Relaxed structures: Hg4SeTe3

In Hg4SeTe3, every Hg atom was replaced by Mg, Zn or Cd. Each began in the structure of Hg4SeTe3, and the atoms and the lattice relaxed within its symmetry.

Hg4SeTe3 (P-4m2), relaxed in r2SCAN (VASP):
{"group": "P-4m2", "cell": {"a": 4.599, "c": 12.882}, "sites": [["Hg", "2g", 0, 0.5, 0.3704], ["Hg", "2g", 0, 0.5, 0.887], ["Se", "1b", 0.5, 0.5, 0], ["Te", "1c", 0.5, 0.5, 0.5], ["Te", "2e", 0, 0, 0.2414]]}

Hg4SeTe3 (P-4m2), relaxed in PBE (CP2K):
{"group": "P-4m2", "cell": {"a": 4.672, "c": 13.112}, "sites": [["Hg", "2g", 0, 0.5, 0.3704], ["Hg", "2g", 0, 0.5, 0.8874], ["Se", "1b", 0.5, 0.5, 0], ["Te", "1c", 0.5, 0.5, 0.5], ["Te", "2e", 0, 0, 0.2414]]}

Mg4SeTe3 (P-4m2), relaxed in PBEsol (VASP):
{"group": "P-4m2", "cell": {"a": 4.477, "c": 12.546}, "sites": [["Mg", "2g", 0, 0.5, 0.3687], ["Mg", "2g", 0, 0.5, 0.8926], ["Se", "1b", 0.5, 0.5, 0], ["Te", "1c", 0.5, 0.5, 0.5], ["Te", "2e", 0, 0, 0.2378]]}

Cd4SeTe3 (P-4m2), relaxed in PBE (CP2K):
{"group": "P-4m2", "cell": {"a": 4.64, "c": 13.031}, "sites": [["Cd", "2g", 0, 0.5, 0.3702], ["Cd", "2g", 0, 0.5, 0.8883], ["Se", "1b", 0.5, 0.5, 0], ["Te", "1c", 0.5, 0.5, 0.5], ["Te", "2e", 0, 0, 0.2409]]}
